Orthorhombic VMoP2 from first principles

This crystal was built from WMoP2 (Cmc21; itself made from MoN by substitution) by replacing W by V.

We optimised the atoms and lattice with plane-wave r2SCAN in VASP, keeping the symmetry. For comparison we relaxed it with PBEsol (VASP) and the machine-learned potential PET-OMat-S.

Computing times, on virtual CPUs of a shared server
Method | k-points | One run
r2SCAN (VASP) | 6×12×7 | not given
r2SCAN (GPAW) | 6×12×7 | 4.6 min on 8 CPUs
PBEsol (VASP) | 6×12×7 | not given
SCAN (VASP) | 6×12×7 | not given
PET-OMat-S | n/a | under 1 s on 1 CPU
One run is the wall time to compute the 8-atom cell from scratch, at fixed geometry with those k-points, plus any analysis of its bands, orbitals and charges, which differs between methods.

The density of states is a broadened average over interpolated bands, and can be 20% or more from the value at the Fermi level itself. The formation energy's elemental references include orthorhombic P.

The crystal is orthorhombic (Pmma). Its primitive cell in extended XYZ format, in Å:
8
Lattice="0 0 -6.3286 -3.1778 0 0 0 5.4991 0" pbc="T T T"
P -1.589 4.526 -4.689
P -1.589 0.974 -1.524
P 0 3.613 -1.524
P 0 1.886 -4.689
Mo 0 0 -6.271
Mo 0 0 -3.107
V -1.589 2.75 -3.107
V -1.589 2.75 -6.271

At 0 K, PET-OMat-S finds no imaginary vibration in a supercell of 32 atoms.

Property | r2SCAN | PBEsol | PET-OMat-S
Formation energy (eV/atom) | −0.784 | −0.834 | −0.735
Volume per atom (Å³) | 13.82 | 13.49 | 13.89
Bulk modulus (GPa) | n/a | n/a | 178
Density of states at E_F (states/eV per atom) | 0.45 | 0.45 | n/a

It has no band gap in r2SCAN, and the states at the Fermi level are mainly V d and Mo d.